Computed properties of GaAlNP (P2221)

GaAlNP was derived from GaAlNAs (P2221; itself made from AlAs by substitution) by replacing As by P.

Method
Structure relaxed by PBE in a DFT program. Relaxed separately: the machine-learned potential PET-OMAD-S and r2SCAN.

Computing times, on virtual CPUs of a shared Intel Xeon (Granite Rapids) server
Method | k-points | Work | Runs | Total CPU time
PBE | 8×8×8 | 3 cells of 8 atoms, relaxed, some with phonons and elastic constants | 169 | 5.9 h
r2SCAN | 8×8×8 | 3 cells of 8 atoms, relaxed, some with phonons and elastic constants | 90 | 9.1 h
PET-OMAD-S | n/a | 3 cells of 8 atoms, relaxed, some with phonons and elastic constants | 167 | 2.7 min
This crystal was computed as one of a series. A total includes any relaxation, mostly from another method's geometry, and further runs for band edges, spin states, other properties or references, whose cells and meshes can differ.

The formation energy's elemental references include orthorhombic P. The hardness isn't simulated, but is estimated as 0.151 times the shear modulus, by Teter's empirical rule. In tests on known covalent crystals, that was typically within 20% of the measured hardness, and at times 50% off. It leaves out the hardening of real samples by alloying, dopants and other defects.

Properties
Property | PBE | PET-OMAD-S | r2SCAN
Formation energy (eV/atom) | −0.463 | −0.530 | n/a
Volume per atom (Å³) | 15.53 | 15.08 | 15.13
Bulk modulus (GPa) | 112 | 118 | 126
Vickers hardness estimate (GPa) | 9.7 | 9.6 | 11.2
Shear modulus (GPa) | 64 | 64 | 74
Debye temperature from elasticity (K) | 546 | 541 | 583

It has no band gap in PBE.

Stability
At 0 K, PBE finds no imaginary vibration at the zone centre.

Structure
The crystal is orthorhombic, P2221 (No. 17), with a = 4.977 Å, b = 4.981 Å, c = 5.011 Å. Its sites are N 2d (1/2, 0.262, 1/4); Al 2b (0.308, 1/2, 0); Ga 2a (0.713, 0, 0); P 2c (0, 0.740, 1/4).